Relaxed structures: Ti3W3Al2C4

The amount of Mo in Ti3W3Al2C4 was varied, by putting it in place of one Ti atom (site 3 of 3) in cells of 36 and 24 atoms. In each cell the atoms and the lattice relaxed.

Ti3W3Al2C4 (P3m1), relaxed in r2SCAN+SOC:
{"group": "P3m1", "cell": {"a": 3.023, "c": 18.726}, "sites": [["Al", "1a", 0, 0, 0.2485], ["Al", "1a", 0, 0, 0.7525], ["C", "1b", "1/3", "2/3", 0.0688], ["C", "1b", "1/3", "2/3", 0.4301], ["C", "1c", "2/3", "1/3", 0.5703], ["C", "1c", "2/3", "1/3", 0.9316], ["Ti", "1a", 0, 0, 0.9982], ["Ti", "1c", "2/3", "1/3", 0.1276], ["Ti", "1c", "2/3", "1/3", 0.3703], ["W", "1a", 0, 0, 0.4971], ["W", "1b", "1/3", "2/3", 0.6362], ["W", "1b", "1/3", "2/3", 0.8688]]}

Ti3W3Al2C4 (P3m1), relaxed in HSE06:
{"group": "P3m1", "cell": {"a": 3.012, "c": 18.648}, "sites": [["Al", "1a", 0, 0, 0.2483], ["Al", "1a", 0, 0, 0.7529], ["C", "1b", "1/3", "2/3", 0.0689], ["C", "1b", "1/3", "2/3", 0.4294], ["C", "1c", "2/3", "1/3", 0.5699], ["C", "1c", "2/3", "1/3", 0.9325], ["Ti", "1a", 0, 0, 0.998], ["Ti", "1c", "2/3", "1/3", 0.1272], ["Ti", "1c", "2/3", "1/3", 0.3704], ["W", "1a", 0, 0, 0.497], ["W", "1b", "1/3", "2/3", 0.6358], ["W", "1b", "1/3", "2/3", 0.8697]]}

Ti3W3Al2C4 (P3m1), relaxed in HSE12+SOC:
{"group": "P3m1", "cell": {"a": 3.003, "c": 18.663}, "sites": [["Al", "1a", 0, 0, 0.2484], ["Al", "1a", 0, 0, 0.7528], ["C", "1b", "1/3", "2/3", 0.0692], ["C", "1b", "1/3", "2/3", 0.429], ["C", "1c", "2/3", "1/3", 0.5694], ["C", "1c", "2/3", "1/3", 0.933], ["Ti", "1a", 0, 0, 0.9983], ["Ti", "1c", "2/3", "1/3", 0.1274], ["Ti", "1c", "2/3", "1/3", 0.3702], ["W", "1a", 0, 0, 0.4965], ["W", "1b", "1/3", "2/3", 0.6358], ["W", "1b", "1/3", "2/3", 0.87]]}

Mo substituting for Ti (site 3 of 3) in Ti3W3Al2C4 (P3m1), 11.1% Mo, relaxed in r2SCAN:
{"group": "P31m", "cell": {"a": 5.223, "c": 18.801}, "sites": [["Al", "1a", 0, 0, 0.2482], ["Al", "1a", 0, 0, 0.7515], ["Al", "2b", "1/3", "2/3", 0.249], ["Al", "2b", "1/3", "2/3", 0.752], ["C", "3c", 0, 0.3336, 0.4296], ["C", "3c", 0, 0.3341, 0.0686], ["C", "3c", 0, 0.6619, 0.9311], ["C", "3c", 0, 0.6665, 0.5695], ["Mo", "1a", 0, 0, 0.0034], ["Ti", "2b", "1/3", "2/3", 0.9998], ["Ti", "3c", 0, 0.6634, 0.1291], ["Ti", "3c", 0, 0.6669, 0.3699], ["W", "1a", 0, 0, 0.4964], ["W", "2b", "1/3", "2/3", 0.4965], ["W", "3c", 0, 0.3304, 0.8684], ["W", "3c", 0, 0.3328, 0.6358]]}

Mo substituting for Ti (site 3 of 3) in Ti3W3Al2C4 (P3m1), 11.1% Mo, relaxed in PBEsol:
{"group": "P31m", "cell": {"a": 5.2, "c": 18.694}, "sites": [["Al", "1a", 0, 0, 0.2481], ["Al", "1a", 0, 0, 0.7518], ["Al", "2b", "1/3", "2/3", 0.2488], ["Al", "2b", "1/3", "2/3", 0.7521], ["C", "3c", 0, 0.3336, 0.4291], ["C", "3c", 0, 0.3342, 0.0687], ["C", "3c", 0, 0.6625, 0.9318], ["C", "3c", 0, 0.6666, 0.5693], ["Mo", "1a", 0, 0, 0.0033], ["Ti", "2b", "1/3", "2/3", 0.0001], ["Ti", "3c", 0, 0.6637, 0.129], ["Ti", "3c", 0, 0.6668, 0.3698], ["W", "1a", 0, 0, 0.4962], ["W", "2b", "1/3", "2/3", 0.4962], ["W", "3c", 0, 0.331, 0.869], ["W", "3c", 0, 0.333, 0.6354]]}

Mo substituting for Ti (site 3 of 3) in Ti3W3Al2C4 (P3m1), 11.1% Mo, relaxed in r2SCAN+SOC:
{"group": "P31m", "cell": {"a": 5.221, "c": 18.803}, "sites": [["Al", "1a", 0, 0, 0.2483], ["Al", "1a", 0, 0, 0.7515], ["Al", "2b", "1/3", "2/3", 0.2491], ["Al", "2b", "1/3", "2/3", 0.7519], ["C", "3c", 0, 0.3336, 0.4296], ["C", "3c", 0, 0.3342, 0.0686], ["C", "3c", 0, 0.662, 0.9311], ["C", "3c", 0, 0.6665, 0.5695], ["Mo", "1a", 0, 0, 0.0035], ["Ti", "2b", "1/3", "2/3", 0.9998], ["Ti", "3c", 0, 0.6634, 0.1291], ["Ti", "3c", 0, 0.6668, 0.3699], ["W", "1a", 0, 0, 0.4964], ["W", "2b", "1/3", "2/3", 0.4965], ["W", "3c", 0, 0.3303, 0.8683], ["W", "3c", 0, 0.3329, 0.6358]]}

Mo substituting for Ti (site 3 of 3) in Ti3W3Al2C4 (P3m1), 11.1% Mo, relaxed in HSE06:
{"group": "P31m", "cell": {"a": 5.199, "c": 18.741}, "sites": [["Al", "1a", 0, 0, 0.248], ["Al", "1a", 0, 0, 0.7516], ["Al", "2b", "1/3", "2/3", 0.249], ["Al", "2b", "1/3", "2/3", 0.7521], ["C", "3c", 0, 0.3337, 0.429], ["C", "3c", 0, 0.3345, 0.0688], ["C", "3c", 0, 0.6616, 0.9321], ["C", "3c", 0, 0.6663, 0.569], ["Mo", "1a", 0, 0, 0.0038], ["Ti", "2b", "1/3", "2/3", 0.0001], ["Ti", "3c", 0, 0.6631, 0.1289], ["Ti", "3c", 0, 0.6669, 0.3699], ["W", "1a", 0, 0, 0.4961], ["W", "2b", "1/3", "2/3", 0.4961], ["W", "3c", 0, 0.3299, 0.8693], ["W", "3c", 0, 0.3326, 0.6351]]}

Mo substituting for Ti (site 3 of 3) in Ti3W3Al2C4 (P3m1), 16.7% Mo, relaxed in r2SCAN:
24
Lattice="1.5092 -2.6141 0 -3.0185 0 0 0 0 -37.5983" pbc="T T T"
Ti 0 0 -37.557
C 0 -1.743 -36.313
W -1.509 -0.871 -35.133
Al 0 0 -32.953
W -1.509 -0.871 -30.769
C 0 -1.743 -29.539
W 0 0 -28.167
C -1.509 -0.871 -26.915
Ti 0 -1.743 -25.786
Al 0 0 -23.522
Ti 0 -1.743 -21.251
C -1.509 -0.871 -20.141
Mo 0 0 -18.875
C 0 -1.743 -17.486
W -1.509 -0.871 -16.274
Al 0 0 -14.092
W -1.509 -0.871 -11.915
C 0 -1.743 -10.683
W 0 0 -9.306
C -1.509 -0.871 -8.053
Ti 0 -1.743 -6.93
Al 0 0 -4.65
Ti 0 -1.743 -2.386
C -1.509 -0.871 -1.282

Mo substituting for Ti (site 3 of 3) in Ti3W3Al2C4 (P3m1), 16.7% Mo, relaxed in PBEsol:
24
Lattice="1.5027 -2.6028 0 -3.0054 0 0 0 0 -37.3874" pbc="T T T"
Ti 0 0 -37.353
C 0 -1.735 -36.119
W -1.503 -0.868 -34.948
Al 0 0 -32.771
W -1.503 -0.868 -30.591
C 0 -1.735 -29.369
W 0 0 -28.005
C -1.503 -0.868 -26.756
Ti 0 -1.735 -25.639
Al 0 0 -23.388
Ti 0 -1.735 -21.132
C -1.503 -0.868 -20.03
Mo 0 0 -18.773
C 0 -1.735 -17.401
W -1.503 -0.868 -16.195
Al 0 0 -14.016
W -1.503 -0.868 -11.842
C 0 -1.735 -10.617
W 0 0 -9.249
C -1.503 -0.868 -7.999
Ti 0 -1.735 -6.888
Al 0 0 -4.619
Ti 0 -1.735 -2.37
C -1.503 -0.868 -1.274

Mo substituting for Ti (site 3 of 3) in Ti3W3Al2C4 (P3m1), 16.7% Mo, relaxed in r2SCAN+SOC:
24
Lattice="1.5083 -2.6125 0 -3.0167 0 0 0 0 -37.6224" pbc="T T T"
Ti 0 0 -37.584
C 0 -1.742 -36.336
W -1.508 -0.871 -35.156
Al 0 0 -32.973
W -1.508 -0.871 -30.791
C 0 -1.742 -29.553
W 0 0 -28.183
C -1.508 -0.871 -26.929
Ti 0 -1.742 -25.802
Al 0 0 -23.536
Ti 0 -1.742 -21.265
C -1.508 -0.871 -20.155
Mo 0 0 -18.889
C 0 -1.742 -17.498
W -1.508 -0.871 -16.283
Al 0 0 -14.102
W -1.508 -0.871 -11.926
C 0 -1.742 -10.688
W 0 0 -9.312
C -1.508 -0.871 -8.057
Ti 0 -1.742 -6.935
Al 0 0 -4.654
Ti 0 -1.742 -2.389
C -1.508 -0.871 -1.283

Mo substituting for Ti (site 3 of 3) in Ti3W3Al2C4 (P3m1), 16.7% Mo, relaxed in HSE06:
24
Lattice="1.5007 -2.5993 0 -3.0014 0 0 0 0 -37.5508" pbc="T T T"
Ti 0 0 -37.508
C 0 -1.733 -36.282
W -1.501 -0.866 -35.108
Al 0 0 -32.92
W -1.501 -0.866 -30.73
C 0 -1.733 -29.491
W 0 0 -28.129
C -1.501 -0.866 -26.87
Ti 0 -1.733 -25.763
Al 0 0 -23.494
Ti 0 -1.733 -21.22
C -1.501 -0.866 -20.129
Mo 0 0 -18.862
C 0 -1.733 -17.496
W -1.501 -0.866 -16.272
Al 0 0 -14.078
W -1.501 -0.866 -11.884
C 0 -1.733 -10.644
W 0 0 -9.28
C -1.501 -0.866 -8.02
Ti 0 -1.733 -6.915
Al 0 0 -4.636
Ti 0 -1.733 -2.372
C -1.501 -0.866 -1.281

Mo substituting for Ti (site 3 of 3) in Ti3W3Al2C4 (P3m1), 16.7% Mo, relaxed in HSE12+SOC:
24
Lattice="1.4973 -2.5934 0 -2.9946 0 0 0 0 -37.5398" pbc="T T T"
Ti 0 0 -37.503
C 0 -1.729 -36.282
W -1.497 -0.864 -35.102
Al 0 0 -32.91
W -1.497 -0.864 -30.722
C 0 -1.729 -29.472
W 0 0 -28.111
C -1.497 -0.864 -26.853
Ti 0 -1.729 -25.752
Al 0 0 -23.486
Ti 0 -1.729 -21.214
C -1.497 -0.864 -20.129
Mo 0 0 -18.861
C 0 -1.729 -17.498
W -1.497 -0.864 -16.267
Al 0 0 -14.073
W -1.497 -0.864 -11.877
C 0 -1.729 -10.635
W 0 0 -9.275
C -1.497 -0.864 -8.012
Ti 0 -1.729 -6.912
Al 0 0 -4.638
Ti 0 -1.729 -2.378
C -1.497 -0.864 -1.288
